Relaxed structures: InAlS2

Films of InAlS2 with (010) faces were cut to different thicknesses. Each has the bulk's composition, and bare surfaces. Indices refer to the conventional cell of the ordered crystal (Ima2). The in-plane lattice was held at the bulk's, and all atoms relaxed.

InAlS2 (Ima2), relaxed in HSE06:
{"group": "Ima2", "cell": {"a": 6.863, "b": 9.179, "c": 6.129}, "sites": [["Al", "4b", 0.25, 0.6304, 0.0571], ["In", "4b", 0.25, 0.1562, 0.9973], ["S", "4a", 0, 0, 0.7032], ["S", "4b", 0.25, 0.642, 0.6945]]}

InAlS2 (Ima2), relaxed in PBEsol:
{"group": "Ima2", "cell": {"a": 6.784, "b": 8.984, "c": 6.048}, "sites": [["Al", "4b", 0.25, 0.6308, 0.0551], ["In", "4b", 0.25, 0.1652, 0.998], ["S", "4a", 0, 0, 0.712], ["S", "4b", 0.25, 0.6345, 0.6871]]}

The (010) surface of InAlS2 (Ima2), 4.5 Å film, relaxed in HSE06:
8
Lattice="6.1295 0 0 0 6.8631 0 0 0 15.9674" pbc="T T F"
In 2.716 5.147 6.501
S 1.95 1.716 6.739
Al 6.112 1.716 7.457
S 4.839 0 7.984
S 4.839 3.432 7.984
Al 6.112 5.147 8.51
S 1.95 5.147 9.228
In 2.716 1.716 9.466

The (010) surface of InAlS2 (Ima2), 4.5 Å film, relaxed in PBEsol:
8
Lattice="6.0475 0 0 0 6.784 0 0 0 15.9674" pbc="T T F"
In 2.666 5.088 6.568
S 1.957 1.696 6.667
Al 6.046 1.696 7.442
S 4.74 0 7.984
S 4.74 3.392 7.984
Al 6.046 5.088 8.526
S 1.957 5.088 9.3
In 2.666 1.696 9.399

The (010) surface of InAlS2 (Ima2), 4.5 Å film, relaxed in r2SCAN:
8
Lattice="6.1061 0 0 0 6.8664 0 0 0 15.9674" pbc="T T F"
In 2.707 5.15 6.519
S 1.949 1.717 6.737
Al 6.087 1.717 7.457
S 4.814 0 7.984
S 4.814 3.433 7.984
Al 6.087 5.15 8.51
S 1.949 5.15 9.23
In 2.707 1.717 9.448

The (010) surface of InAlS2 (Ima2), 9.0 Å film, relaxed in HSE06:
16
Lattice="6.1295 0 0 0 6.8631 0 0 0 20.4589" pbc="T T F"
In 2.659 5.147 6.505
S 1.932 1.716 7.177
S 4.871 3.44 7.941
S 4.871 6.854 7.941
Al 0.141 1.716 8.394
S 1.74 5.147 9.204
Al 5.63 5.147 9.189
In 3.261 1.716 9.265
In 0.197 1.716 11.194
Al 2.565 5.147 11.27
S 4.805 5.147 11.254
Al 3.206 1.716 12.064
S 1.806 3.44 12.518
S 1.806 6.854 12.518
S 4.997 1.716 13.282
In 5.724 5.147 13.954

The (010) surface of InAlS2 (Ima2), 9.0 Å film, relaxed in PBEsol:
16
Lattice="6.0475 0 0 0 6.784 0 0 0 20.4589" pbc="T T F"
In 2.638 5.088 6.533
S 1.928 1.696 7.144
S 4.772 3.408 7.926
S 4.772 6.768 7.926
Al 0.139 1.696 8.37
S 1.759 5.088 9.191
Al 5.566 5.088 9.184
In 3.195 1.696 9.289
In 0.171 1.696 11.17
Al 2.543 5.088 11.275
S 4.782 5.088 11.268
Al 3.163 1.696 12.089
S 1.748 3.408 12.533
S 1.748 6.768 12.533
S 4.952 1.696 13.315
In 5.662 5.088 13.926

The (010) surface of InAlS2 (Ima2), 9.0 Å film, relaxed in r2SCAN:
16
Lattice="6.1061 0 0 0 6.8664 0 0 0 20.4589" pbc="T T F"
In 2.651 5.15 6.522
S 1.928 1.717 7.167
S 4.846 3.448 7.938
S 4.846 6.852 7.938
Al 0.132 1.717 8.371
S 1.752 5.15 9.206
Al 5.62 5.15 9.18
In 3.234 1.717 9.28
In 0.181 1.717 11.179
Al 2.567 5.15 11.279
S 4.806 5.15 11.253
Al 3.185 1.717 12.087
S 1.793 3.448 12.521
S 1.793 6.852 12.521
S 4.981 1.717 13.292
In 5.704 5.15 13.937

The (010) surface of InAlS2 (Ima2), 13.5 Å film, relaxed in HSE06:
24
Lattice="6.1295 0 0 0 6.8631 0 0 0 24.9503" pbc="T T F"
In 2.632 5.147 6.476
S 1.958 1.716 6.929
Al 0.082 1.716 7.939
S 4.874 3.493 7.909
S 4.874 6.802 7.909
Al 5.686 5.147 9.209
In 3.135 1.716 9.3
S 1.798 5.147 9.272
In 0.217 1.716 10.968
Al 2.7 5.147 11.311
S 4.914 5.147 11.335
S 1.724 0 12.475
S 1.724 3.432 12.475
Al 2.7 1.716 13.639
S 4.914 1.716 13.615
In 0.217 5.147 13.982
S 1.798 1.716 15.678
Al 5.686 1.716 15.741
In 3.135 5.147 15.65
S 4.874 0.062 17.041
S 4.874 3.37 17.041
Al 0.082 5.147 17.012
S 1.958 5.147 18.021
In 2.632 1.716 18.475

The (010) surface of InAlS2 (Ima2), 13.5 Å film, relaxed in PBEsol:
24
Lattice="6.0475 0 0 0 6.784 0 0 0 24.9503" pbc="T T F"
In 2.626 5.088 6.55
S 1.979 1.696 6.986
Al 0.109 1.696 8.025
S 4.777 3.45 7.954
S 4.777 6.726 7.954
Al 5.628 5.088 9.24
S 1.822 5.088 9.274
In 3.099 1.696 9.389
In 0.112 1.696 10.988
Al 2.665 5.088 11.337
S 4.883 5.088 11.387
S 1.653 0 12.475
S 1.653 3.392 12.475
Al 2.665 1.696 13.613
S 4.883 1.696 13.564
In 0.112 5.088 13.962
In 3.099 5.088 15.561
S 1.822 1.696 15.676
Al 5.628 1.696 15.711
Al 0.109 5.088 16.925
S 4.777 0.058 16.996
S 4.777 3.334 16.996
S 1.979 5.088 17.964
In 2.626 1.696 18.4

The (010) surface of InAlS2 (Ima2), 13.5 Å film, relaxed in r2SCAN:
24
Lattice="6.1061 0 0 0 6.8664 0 0 0 24.9503" pbc="T T F"
In 2.63 5.15 6.507
S 1.955 1.717 6.948
S 4.849 3.493 7.92
S 4.849 6.806 7.92
Al 0.086 1.717 7.971
Al 5.666 5.15 9.209
In 3.125 1.717 9.317
S 1.801 5.15 9.273
In 0.198 1.717 10.974
Al 2.689 5.15 11.318
S 4.902 5.15 11.343
S 1.711 0 12.475
S 1.711 3.433 12.475
Al 2.689 1.717 13.632
S 4.902 1.717 13.607
In 0.198 5.15 13.976
In 3.125 5.15 15.633
S 1.801 1.717 15.677
Al 5.666 1.717 15.741
S 4.849 0.06 17.03
S 4.849 3.373 17.03
Al 0.086 5.15 16.979
S 1.955 5.15 18.002
In 2.63 1.717 18.443

The (010) surface of InAlS2 (Ima2), 18.0 Å film, relaxed in HSE06:
32
Lattice="6.1295 0 0 0 6.8631 0 0 0 29.4417" pbc="T T F"
In 2.562 5.147 6.343
S 1.997 1.716 6.698
S 4.942 3.49 7.674
S 4.942 6.805 7.674
Al 0.195 1.716 7.869
In 3.333 1.716 8.94
Al 5.634 5.147 9.043
S 1.742 5.147 9.194
In 0.923 1.716 10.582
S 4.81 5.147 11.134
Al 2.606 5.147 11.25
S 1.665 0.01 12.43
S 1.665 3.421 12.43
Al 2.583 1.716 13.697
S 4.796 1.716 13.688
In 5.815 5.147 13.777
Al 5.647 1.716 15.745
In 2.751 5.147 15.664
S 1.732 1.716 15.754
S 4.729 0.01 17.012
S 4.729 3.421 17.012
Al 5.671 5.147 18.192
S 1.745 5.147 18.307
In 3.988 1.716 18.86
S 4.807 5.147 20.248
Al 2.569 5.147 20.399
In 0.268 1.716 20.502
Al 3.26 1.716 21.572
S 1.878 3.49 21.768
S 1.878 6.805 21.768
S 5.061 1.716 22.743
In 5.627 5.147 23.099

The (010) surface of InAlS2 (Ima2), 18.0 Å film, relaxed in PBEsol:
32
Lattice="6.0475 0 0 0 6.784 0 0 0 29.4417" pbc="T T F"
In 2.548 5.088 6.521
S 1.99 1.696 6.862
S 4.805 3.453 7.827
S 4.805 6.723 7.827
Al 0.148 1.696 7.956
In 3.203 1.696 9.207
Al 5.584 5.088 9.166
S 1.777 5.088 9.282
In 0.621 1.696 10.794
Al 2.619 5.088 11.349
S 4.829 5.088 11.287
S 1.651 3.396 12.542
S 1.651 6.78 12.542
S 4.858 1.696 13.619
Al 2.64 1.696 13.729
In 5.809 5.088 13.924
In 2.786 5.088 15.518
Al 5.664 1.696 15.713
S 1.835 1.696 15.822
S 4.674 3.396 16.899
S 4.674 6.78 16.899
Al 5.643 5.088 18.093
S 1.805 5.088 18.155
In 3.644 1.696 18.648
In 0.179 1.696 20.235
S 4.801 5.088 20.16
Al 2.56 5.088 20.275
Al 3.172 1.696 21.485
S 1.781 3.453 21.615
S 1.781 6.723 21.615
S 5.014 1.696 22.58
In 5.572 5.088 22.921

The (010) surface of InAlS2 (Ima2), 18.0 Å film, relaxed in r2SCAN:
32
Lattice="6.1061 0 0 0 6.8664 0 0 0 29.4417" pbc="T T F"
In 2.56 5.15 6.393
S 1.987 1.717 6.738
S 4.903 3.492 7.71
S 4.903 6.808 7.71
Al 0.172 1.717 7.877
In 3.291 1.717 9.004
Al 5.62 5.15 9.063
S 1.752 5.15 9.209
In 0.844 1.717 10.627
S 4.812 5.15 11.162
Al 2.609 5.15 11.272
S 1.668 0.006 12.453
S 1.668 3.427 12.453
Al 2.595 1.717 13.704
S 4.807 1.717 13.673
In 5.827 5.15 13.8
In 2.774 5.15 15.642
Al 5.648 1.717 15.738
S 1.754 1.717 15.769
S 4.721 0.006 16.989
S 4.721 3.427 16.989
Al 5.662 5.15 18.17
S 1.759 5.15 18.28
In 3.897 1.717 18.814
S 4.805 5.15 20.232
In 0.238 1.717 20.438
Al 2.566 5.15 20.378
Al 3.225 1.717 21.564
S 1.85 3.492 21.732
S 1.85 6.808 21.732
S 5.04 1.717 22.704
In 5.613 5.15 23.049
